Relaxed structures: YZrAs

In YZrAs, every Zr atom was replaced by Sc or Hf. Each began in the structure of YZrAs, and the atoms and the lattice relaxed within its symmetry.

YZrAs (P4/nmm), relaxed in optB86b-vdW (VASP):
{"group": "P4/nmm", "origin": 2, "cell": {"a": 4.098, "c": 7.877}, "sites": [["As", "2c", 0.25, 0.25, 0.2613], ["Y", "2c", 0.25, 0.25, 0.643], ["Zr", "2a", 0.25, 0.75, 0]]}

YZrAs (P4/nmm), relaxed in SCAN (VASP):
{"group": "P4/nmm", "origin": 2, "cell": {"a": 4.113, "c": 7.902}, "sites": [["As", "2c", 0.25, 0.25, 0.2602], ["Y", "2c", 0.25, 0.25, 0.6428], ["Zr", "2a", 0.25, 0.75, 0]]}

YZrAs (P4/nmm), relaxed in r2SCAN-L (VASP):
{"group": "P4/nmm", "origin": 2, "cell": {"a": 4.118, "c": 7.906}, "sites": [["As", "2c", 0.25, 0.25, 0.2616], ["Y", "2c", 0.25, 0.25, 0.6431], ["Zr", "2a", 0.25, 0.75, 0]]}

YZrAs (P4/nmm), relaxed in optB88-vdW (CP2K):
{"group": "P4/nmm", "origin": 2, "cell": {"a": 4.12, "c": 7.94}, "sites": [["As", "2c", 0.25, 0.25, 0.2627], ["Y", "2c", 0.25, 0.25, 0.6431], ["Zr", "2a", 0.25, 0.75, 0]]}

YScAs (P4/nmm), relaxed in optB88-vdW (CP2K):
{"group": "P4/nmm", "origin": 2, "cell": {"a": 4.123, "c": 7.865}, "sites": [["As", "2c", 0.25, 0.25, 0.2653], ["Sc", "2a", 0.25, 0.75, 0], ["Y", "2c", 0.25, 0.25, 0.6475]]}

YHfAs (P4/nmm), relaxed in PBEsol (our DFT code):
{"group": "P4/nmm", "origin": 2, "cell": {"a": 4.057, "c": 7.773}, "sites": [["As", "2c", 0.25, 0.25, 0.2588], ["Hf", "2a", 0.25, 0.75, 0], ["Y", "2c", 0.25, 0.25, 0.6444]]}

YHfAs (P4/nmm), relaxed in optB86b-vdW (VASP):
{"group": "P4/nmm", "origin": 2, "cell": {"a": 4.08, "c": 7.826}, "sites": [["As", "2c", 0.25, 0.25, 0.2605], ["Hf", "2a", 0.25, 0.75, 0], ["Y", "2c", 0.25, 0.25, 0.6446]]}

YHfAs (P4/nmm), relaxed in SCAN (VASP):
{"group": "P4/nmm", "origin": 2, "cell": {"a": 4.069, "c": 7.852}, "sites": [["As", "2c", 0.25, 0.25, 0.2582], ["Hf", "2a", 0.25, 0.75, 0], ["Y", "2c", 0.25, 0.25, 0.6447]]}

YHfAs (P4/nmm), relaxed in r2SCAN-L (VASP):
{"group": "P4/nmm", "origin": 2, "cell": {"a": 4.096, "c": 7.846}, "sites": [["As", "2c", 0.25, 0.25, 0.26], ["Hf", "2a", 0.25, 0.75, 0], ["Y", "2c", 0.25, 0.25, 0.6446]]}

YHfAs (P4/nmm), relaxed in HSE06 (our DFT code):
{"group": "P4/nmm", "origin": 2, "cell": {"a": 4.102, "c": 7.829}, "sites": [["As", "2c", 0.25, 0.25, 0.2592], ["Hf", "2a", 0.25, 0.75, 0], ["Y", "2c", 0.25, 0.25, 0.6448]]}

YHfAs (P4/nmm), relaxed in optB88-vdW (CP2K):
{"group": "P4/nmm", "origin": 2, "cell": {"a": 4.097, "c": 7.908}, "sites": [["As", "2c", 0.25, 0.25, 0.2628], ["Hf", "2a", 0.25, 0.75, 0], ["Y", "2c", 0.25, 0.25, 0.6442]]}
